Relaxed structures: AgZn5

One point defect at a time was put into AgZn5: Zn vacancy (next to 2 Ag and 10 Zn); Zn-on-Ag antisite; B interstitial. The perfect cell has 36 atoms. Its lattice was held, and the atoms relaxed.

AgZn5 (P-62m), relaxed in r2SCAN+rVV10:
{"group": "P-62m", "cell": {"a": 4.796, "c": 4.302}, "sites": [["Ag", "1a", 0, 0, 0], ["Zn", "2c", "1/3", "2/3", 0], ["Zn", "3g", 0, 0.6489, 0.5]]}

A neutral Zn vacancy (next to 2 Ag and 10 Zn) in AgZn5 (P-62m), 36-atom cell, relaxed in r2SCAN:
{"group": "Amm2", "cell": {"a": 8.64, "b": 8.356, "c": 14.472}, "sites": [["Ag", "4c", 0.2496, 0, 0.6671], ["Ag", "4c", 0.2508, 0, 0.3337], ["Ag", "4c", 0.2512, 0, 0.0006], ["Zn", "2a", 0, 0, 0.1161], ["Zn", "2a", 0, 0, 0.4512], ["Zn", "2a", 0, 0, 0.7846], ["Zn", "2b", 0.5, 0, 0.4512], ["Zn", "2b", 0.5, 0, 0.7836], ["Zn", "4d", 0, 0.1755, 0.6096], ["Zn", "4d", 0, 0.1755, 0.9419], ["Zn", "4d", 0, 0.176, 0.2734], ["Zn", "4e", 0.5, 0.1705, 0.2713], ["Zn", "4e", 0.5, 0.1708, 0.9424], ["Zn", "4e", 0.5, 0.182, 0.6095], ["Zn", "8f", 0.2511, 0.1681, 0.833], ["Zn", "8f", 0.2525, 0.169, 0.5016], ["Zn", "8f", 0.2562, 0.1601, 0.1649]]}

A neutral Zn vacancy (next to 2 Ag and 10 Zn) in AgZn5 (P-62m), 36-atom cell, relaxed in PBEsol:
{"group": "Amm2", "cell": {"a": 8.614, "b": 8.298, "c": 14.372}, "sites": [["Ag", "4c", 0.2493, 0, 0.667], ["Ag", "4c", 0.2506, 0, 0.3336], ["Ag", "4c", 0.2507, 0, 0.0005], ["Zn", "2a", 0, 0, 0.1153], ["Zn", "2a", 0, 0, 0.45], ["Zn", "2a", 0, 0, 0.7834], ["Zn", "2b", 0.5, 0, 0.4497], ["Zn", "2b", 0.5, 0, 0.7823], ["Zn", "4d", 0, 0.1741, 0.9423], ["Zn", "4d", 0, 0.1742, 0.2737], ["Zn", "4d", 0, 0.1746, 0.61], ["Zn", "4e", 0.5, 0.1685, 0.9439], ["Zn", "4e", 0.5, 0.1691, 0.2721], ["Zn", "4e", 0.5, 0.1794, 0.61], ["Zn", "8f", 0.2512, 0.1679, 0.8331], ["Zn", "8f", 0.2523, 0.1687, 0.5014], ["Zn", "8f", 0.2569, 0.16, 0.1647]]}

A neutral Zn vacancy (next to 2 Ag and 10 Zn) in AgZn5 (P-62m), 36-atom cell, relaxed in r2SCAN+rVV10:
{"group": "Amm2", "cell": {"a": 8.604, "b": 8.308, "c": 14.389}, "sites": [["Ag", "4c", 0.2497, 0, 0.333], ["Ag", "4c", 0.2507, 0, 0.6663], ["Ag", "4c", 0.2518, 0, 0.9993], ["Zn", "2a", 0, 0, 0.2157], ["Zn", "2a", 0, 0, 0.549], ["Zn", "2a", 0, 0, 0.8841], ["Zn", "2b", 0.5, 0, 0.2166], ["Zn", "2b", 0.5, 0, 0.549], ["Zn", "4d", 0, 0.1749, 0.0579], ["Zn", "4d", 0, 0.1754, 0.3903], ["Zn", "4d", 0, 0.1758, 0.7265], ["Zn", "4e", 0.5, 0.1702, 0.7286], ["Zn", "4e", 0.5, 0.1711, 0.0576], ["Zn", "4e", 0.5, 0.1821, 0.3906], ["Zn", "8f", 0.2511, 0.1679, 0.1669], ["Zn", "8f", 0.2523, 0.1688, 0.4985], ["Zn", "8f", 0.2563, 0.1602, 0.835]]}

A neutral Zn-on-Ag antisite in AgZn5 (P-62m), 36-atom cell, relaxed in r2SCAN:
{"group": "P-6m2", "cell": {"a": 8.356, "c": 8.64}, "sites": [["Ag", "1b", 0, 0, 0.5], ["Ag", "1c", "1/3", "2/3", 0], ["Ag", "1d", "1/3", "2/3", 0.5], ["Ag", "1e", "2/3", "1/3", 0], ["Ag", "1f", "2/3", "1/3", 0.5], ["Zn", "1a", 0, 0, 0], ["Zn", "6l", 0.0006, 0.3318, 0], ["Zn", "6m", 0.0007, 0.3338, 0.5], ["Zn", "6n", 0.1003, 0.5501, 0.249], ["Zn", "6n", 0.1137, 0.2274, 0.2472], ["Zn", "6n", 0.4342, 0.2171, 0.2495]]}

A neutral Zn-on-Ag antisite in AgZn5 (P-62m), 36-atom cell, relaxed in PBEsol:
{"group": "P-6m2", "cell": {"a": 8.298, "c": 8.614}, "sites": [["Ag", "1b", 0, 0, 0.5], ["Ag", "1c", "1/3", "2/3", 0], ["Ag", "1d", "1/3", "2/3", 0.5], ["Ag", "1e", "2/3", "1/3", 0], ["Ag", "1f", "2/3", "1/3", 0.5], ["Zn", "1a", 0, 0, 0], ["Zn", "6l", 0.0007, 0.3321, 0], ["Zn", "6m", 0.0006, 0.3336, 0.5], ["Zn", "6n", 0.1018, 0.5509, 0.2492], ["Zn", "6n", 0.1133, 0.2266, 0.2473], ["Zn", "6n", 0.4354, 0.2177, 0.2494]]}

A neutral Zn-on-Ag antisite in AgZn5 (P-62m), 36-atom cell, relaxed in r2SCAN+rVV10:
{"group": "P-6m2", "cell": {"a": 8.308, "c": 8.604}, "sites": [["Ag", "1b", 0, 0, 0.5], ["Ag", "1c", "1/3", "2/3", 0], ["Ag", "1d", "1/3", "2/3", 0.5], ["Ag", "1e", "2/3", "1/3", 0], ["Ag", "1f", "2/3", "1/3", 0.5], ["Zn", "1a", 0, 0, 0], ["Zn", "6l", 0.0006, 0.3317, 0], ["Zn", "6m", 0.0007, 0.3337, 0.5], ["Zn", "6n", 0.1006, 0.5503, 0.249], ["Zn", "6n", 0.1137, 0.2274, 0.2473], ["Zn", "6n", 0.4345, 0.2172, 0.2495]]}

A neutral B interstitial in AgZn5 (P-62m), 36-atom cell, relaxed in r2SCAN:
37
Lattice="7.2362 4.1778 0 -7.2362 4.1778 0 0 0 8.64" pbc="T T T"
Zn 0.002 5.592 0.003
Zn 2.392 6.972 0.003
Zn 0.087 2.781 0.09
Ag -2.486 4.306 0.136
Zn 4.784 5.493 0.09
Ag 0.017 8.326 0.067
Zn -0.833 1.442 2.219
Zn -3.26 2.698 2.189
Zn 1.561 2.72 2.17
Zn -5.509 4.187 2.162
Zn -0.706 4.173 2.189
Zn 4.1 4.186 2.17
Zn -3.304 5.723 2.17
Zn 1.561 5.653 2.16
Zn -0.871 6.865 2.162
Ag -2.426 4.202 4.249
Zn -2.4 1.392 4.321
Zn 2.407 1.393 4.333
Zn -0.005 2.774 4.321
Zn 4.827 2.789 4.333
Ag 2.41 4.181 4.297
Zn 0.013 5.565 4.316
Zn 2.41 6.95 4.316
Ag 0.032 8.301 4.273
Zn -0.712 1.233 6.379
Zn -3.354 2.764 6.389
Zn -0.717 4.286 6.389
Zn 1.623 2.749 6.46
Zn 4.044 4.147 6.46
Zn -5.576 4.189 6.498
Zn -3.253 5.635 6.48
Zn 1.575 5.627 6.491
Zn -0.839 6.924 6.498
B -1.584 2.743 7.476
Zn 2.378 1.416 8.614
Zn 4.821 2.826 8.614
Ag 2.402 4.196 8.63

A neutral B interstitial in AgZn5 (P-62m), 36-atom cell, relaxed in PBEsol:
37
Lattice="7.1862 4.149 0 -7.1862 4.149 0 0 0 8.614" pbc="T T T"
Zn 0.002 5.55 0.003
Zn 2.379 6.922 0.003
Zn 0.095 2.758 0.098
Ag -2.467 4.272 0.117
Zn 4.75 5.446 0.098
Ag 0.016 8.27 0.054
Zn -0.82 1.421 2.206
Zn -3.229 2.697 2.178
Zn 1.562 2.715 2.171
Zn -0.722 4.145 2.178
Zn -5.491 4.158 2.153
Zn 4.054 4.154 2.171
Zn 1.558 5.599 2.151
Zn -3.269 5.661 2.166
Zn -0.855 6.835 2.153
Ag -2.409 4.173 4.246
Zn -2.383 1.385 4.307
Zn 2.39 1.385 4.319
Zn -0.008 2.757 4.307
Zn 4.792 2.772 4.319
Ag 2.393 4.153 4.296
Zn 0.013 5.529 4.296
Zn 2.392 6.903 4.296
Ag 0.029 8.247 4.265
Zn -0.709 1.227 6.36
Zn 1.609 2.735 6.446
Zn -3.332 2.752 6.367
Zn 4.013 4.123 6.446
Zn -0.717 4.261 6.367
Zn -5.544 4.159 6.476
Zn -3.226 5.587 6.459
Zn 1.567 5.583 6.471
Zn -0.83 6.88 6.476
B -1.572 2.723 7.462
Zn 2.366 1.405 8.593
Zn 4.787 2.803 8.593
Ag 2.386 4.165 8.604

A neutral B interstitial in AgZn5 (P-62m), 36-atom cell, relaxed in r2SCAN+rVV10:
37
Lattice="7.1946 4.1538 0 -7.1946 4.1538 0 0 0 8.6039" pbc="T T T"
Zn 0.001 5.559 0.004
Zn 2.38 6.933 0.004
Zn 0.09 2.766 0.094
Ag -2.471 4.279 0.131
Zn 4.754 5.459 0.094
Ag 0.015 8.282 0.062
Zn 1.554 5.616 2.15
Zn -0.827 1.433 2.207
Zn -3.239 2.688 2.18
Zn 1.557 2.71 2.164
Zn -0.708 4.149 2.18
Zn -5.483 4.164 2.151
Zn 4.07 4.161 2.164
Zn -3.281 5.683 2.164
Zn -0.865 6.83 2.151
Ag -2.412 4.178 4.238
Zn -2.387 1.385 4.302
Zn 2.392 1.385 4.316
Zn -0.006 2.759 4.302
Zn 4.799 2.775 4.316
Ag 2.396 4.157 4.286
Zn 0.012 5.534 4.294
Zn 2.396 6.911 4.294
Ag 0.031 8.254 4.25
Zn -0.705 1.221 6.349
Zn -3.34 2.746 6.363
Zn 1.61 2.733 6.436
Zn 4.023 4.126 6.436
Zn -0.708 4.265 6.363
Zn -5.545 4.163 6.468
Zn -3.232 5.599 6.454
Zn 1.566 5.595 6.463
Zn -0.833 6.884 6.468
B -1.573 2.724 7.442
Zn 2.367 1.407 8.58
Zn 4.793 2.808 8.58
Ag 2.388 4.171 8.594
